Relaxed structures: Zr4ZnGeC2

In Zr4ZnGeC2, every Zn atom was replaced by Mg, Cd or Hg. Each began in the structure of Zr4ZnGeC2, and the atoms and the lattice relaxed within its symmetry.

Zr4CdGeC2 (P-6m2), held on the lattice of Zr4ZnGeC2, relaxed in PBE (GPAW):
{"group": "P-6m2", "cell": {"a": 3.324, "c": 14.076}, "sites": [["C", "2h", "1/3", "2/3", 0.2605], ["Cd", "1a", 0, 0, 0], ["Ge", "1f", "2/3", "1/3", 0.5], ["Zr", "2g", 0, 0, 0.35], ["Zr", "2i", "2/3", "1/3", 0.1734]]}
